Relaxed structures: RhPt9Ni2

In RhPt9Ni2, one Ni atom in 8 was replaced by Mn or Cu. All runs used one cell of 48 atoms, in which the atoms and the lattice relaxed.

RhPt9Ni2 (P4/mmm), spin-polarized, relaxed in r2SCAN:
{"group": "P4/mmm", "cell": {"a": 3.872, "c": 11.625}, "sites": [["Ni", "2g", 0, 0, 0.3351], ["Pt", "1c", 0.5, 0.5, 0], ["Pt", "2e", 0, 0.5, 0.5], ["Pt", "2h", 0.5, 0.5, 0.3357], ["Pt", "4i", 0, 0.5, 0.1708], ["Rh", "1a", 0, 0, 0]]}

RhPt9Ni2 (P4/mmm), spin-polarized, relaxed in PBEsol:
{"group": "P4/mmm", "cell": {"a": 3.845, "c": 11.539}, "sites": [["Ni", "2g", 0, 0, 0.3343], ["Pt", "1c", 0.5, 0.5, 0], ["Pt", "2e", 0, 0.5, 0.5], ["Pt", "2h", 0.5, 0.5, 0.336], ["Pt", "4i", 0, 0.5, 0.1708], ["Rh", "1a", 0, 0, 0]]}

Mn substituting for Ni in RhPt9Ni2 (P4/mmm), 1 in 8, spin-polarized, relaxed in r2SCAN:
{"group": "I4mm", "cell": {"a": 7.754, "c": 23.282}, "sites": [["Mn", "2a", 0, 0, 0.1684], ["Ni", "2a", 0, 0, 0.3324], ["Ni", "2a", 0, 0, 0.6677], ["Ni", "2a", 0, 0, 0.8327], ["Ni", "4b", 0, 0.5, 0.1675], ["Ni", "4b", 0, 0.5, 0.3336], ["Pt", "8c", 0.2492, 0.2492, 0.8322], ["Pt", "8c", 0.2498, 0.2498, 0.5], ["Pt", "8c", 0.2498, 0.2498, 0.1678], ["Pt", "8d", 0, 0.249, 0.4145], ["Pt", "8d", 0, 0.2497, 0.5856], ["Pt", "8d", 0, 0.2498, 0.7497], ["Pt", "8d", 0, 0.2503, 0.9147], ["Pt", "8d", 0, 0.2513, 0.0847], ["Pt", "8d", 0, 0.2513, 0.2507], ["Rh", "2a", 0, 0, 0.5], ["Rh", "2a", 0, 0, 0], ["Rh", "4b", 0, 0.5, 0.4985]]}

Mn substituting for Ni in RhPt9Ni2 (P4/mmm), 1 in 8, spin-polarized, relaxed in PBEsol:
{"group": "I4mm", "cell": {"a": 7.699, "c": 23.08}, "sites": [["Mn", "2a", 0, 0, 0.1678], ["Ni", "2a", 0, 0, 0.3332], ["Ni", "2a", 0, 0, 0.6669], ["Ni", "2a", 0, 0, 0.833], ["Ni", "4b", 0, 0.5, 0.1672], ["Ni", "4b", 0, 0.5, 0.3337], ["Pt", "8c", 0.2497, 0.2497, 0.668], ["Pt", "8c", 0.2498, 0.2498, 0.332], ["Pt", "8c", 0.2499, 0.2499, 0], ["Pt", "8d", 0, 0.2498, 0.9145], ["Pt", "8d", 0, 0.2498, 0.75], ["Pt", "8d", 0, 0.2498, 0.4148], ["Pt", "8d", 0, 0.2502, 0.5852], ["Pt", "8d", 0, 0.2503, 0.0851], ["Pt", "8d", 0, 0.2507, 0.2502], ["Rh", "2a", 0, 0, 0.4999], ["Rh", "2a", 0, 0, 0.9996], ["Rh", "4b", 0, 0.5, 0.4992]]}

Cu substituting for Ni in RhPt9Ni2 (P4/mmm), 1 in 8, spin-polarized, relaxed in r2SCAN:
{"group": "I4mm", "cell": {"a": 7.746, "c": 23.259}, "sites": [["Cu", "2a", 0, 0, 0.1676], ["Ni", "2a", 0, 0, 0.3322], ["Ni", "2a", 0, 0, 0.6674], ["Ni", "2a", 0, 0, 0.8326], ["Ni", "4b", 0, 0.5, 0.1675], ["Ni", "4b", 0, 0.5, 0.3329], ["Pt", "8c", 0.2481, 0.2481, 0.8321], ["Pt", "8c", 0.2484, 0.2484, 0.6679], ["Pt", "8c", 0.2497, 0.2497, 0.5], ["Pt", "8d", 0, 0.2492, 0.4141], ["Pt", "8d", 0, 0.2495, 0.2504], ["Pt", "8d", 0, 0.2501, 0.0853], ["Pt", "8d", 0, 0.2505, 0.5852], ["Pt", "8d", 0, 0.2507, 0.915], ["Pt", "8d", 0, 0.2514, 0.75], ["Rh", "2a", 0, 0, 0.0003], ["Rh", "2a", 0, 0, 0.4998], ["Rh", "4b", 0, 0.5, 0.4997]]}

Cu substituting for Ni in RhPt9Ni2 (P4/mmm), 1 in 8, spin-polarized, relaxed in PBEsol:
{"group": "I4mm", "cell": {"a": 7.693, "c": 23.084}, "sites": [["Cu", "2a", 0, 0, 0.1676], ["Ni", "2a", 0, 0, 0.3327], ["Ni", "2a", 0, 0, 0.6671], ["Ni", "2a", 0, 0, 0.8331], ["Ni", "4b", 0, 0.5, 0.1671], ["Ni", "4b", 0, 0.5, 0.3334], ["Pt", "8c", 0.2492, 0.2492, 0.668], ["Pt", "8c", 0.25, 0.25, 0.5], ["Pt", "8c", 0.25, 0.25, 0.832], ["Pt", "8d", 0, 0.2498, 0.4145], ["Pt", "8d", 0, 0.25, 0.9147], ["Pt", "8d", 0, 0.25, 0.7501], ["Pt", "8d", 0, 0.2502, 0.5853], ["Pt", "8d", 0, 0.2504, 0.0852], ["Pt", "8d", 0, 0.2507, 0.2502], ["Rh", "2a", 0, 0, 0.0001], ["Rh", "2a", 0, 0, 0.4999], ["Rh", "4b", 0, 0.5, 0.4995]]}
